Relaxed structures: ZnS

Shear strain was applied to ZnS between [001] and [110]. The strain is the decrease of the right angle between them, in hundredths of a radian. Only the atoms relaxed in the strained cells.

ZnS (F-43m), relaxed in PBE+D4 (CP2K):
{"group": "F-43m", "cell": {"a": 5.389}, "sites": [["S", "4c", 0.25, 0.25, 0.25], ["Zn", "4a", 0, 0, 0]]}

ZnS (F-43m), +1.2% shear strain between [001] and [110], relaxed in PBEsol (our DFT code):
{"group": "Cm", "cell": {"a": 6.523, "b": 3.788, "c": 3.788, "beta": 124.81}, "sites": [["S", "2a", 0.25, 0.5, 0.2516], ["Zn", "2a", 0, 0, 0.9984]]}

ZnS (F-43m), +1.2% shear strain between [001] and [110], relaxed in PBE+D4 (CP2K):
{"group": "Cm", "cell": {"a": 6.563, "b": 3.811, "c": 3.811, "beta": 124.81}, "sites": [["S", "2a", 0.25, 0.5, 0.2513], ["Zn", "2a", 0, 0, 0.9987]]}

ZnS (F-43m), +2.4% shear strain between [001] and [110], relaxed in PBEsol (our DFT code):
{"group": "Cm", "cell": {"a": 6.486, "b": 3.788, "c": 3.788, "beta": 124.35}, "sites": [["S", "2a", 0.25, 0.5, 0.2531], ["Zn", "2a", 0, 0, 0.9969]]}

ZnS (F-43m), +2.4% shear strain between [001] and [110], relaxed in PBE+D4 (CP2K):
{"group": "Cm", "cell": {"a": 6.526, "b": 3.811, "c": 3.811, "beta": 124.35}, "sites": [["S", "2a", 0.2501, 0.5, 0.2529], ["Zn", "2a", 0.4999, 0.5, 0.9971]]}

ZnS (F-43m), +3.6% shear strain between [001] and [110], relaxed in PBEsol (our DFT code):
{"group": "Cm", "cell": {"a": 6.449, "b": 3.788, "c": 3.788, "beta": 123.88}, "sites": [["S", "2a", 0.2499, 0.5, 0.2546], ["Zn", "2a", 0.0001, 0, 0.9954]]}

ZnS (F-43m), +3.6% shear strain between [001] and [110], relaxed in PBE (VASP):
{"group": "Cm", "cell": {"a": 6.556, "b": 3.85, "c": 3.851, "beta": 123.88}, "sites": [["S", "2a", 0.2499, 0.5, 0.2542], ["Zn", "2a", 0.0001, 0, 0.9958]]}

ZnS (F-43m), +3.6% shear strain between [001] and [110], relaxed in r2SCAN (our DFT code):
{"group": "Cm", "cell": {"a": 6.488, "b": 3.811, "c": 3.811, "beta": 123.88}, "sites": [["S", "2a", 0.2499, 0.5, 0.2544], ["Zn", "2a", 0.0001, 0, 0.9956]]}

ZnS (F-43m), +3.6% shear strain between [001] and [110], relaxed in PBE+D4 (CP2K):
{"group": "Cm", "cell": {"a": 6.488, "b": 3.811, "c": 3.811, "beta": 123.88}, "sites": [["S", "2a", 0.25, 0.5, 0.2544], ["Zn", "2a", 0.5, 0.5, 0.9956]]}
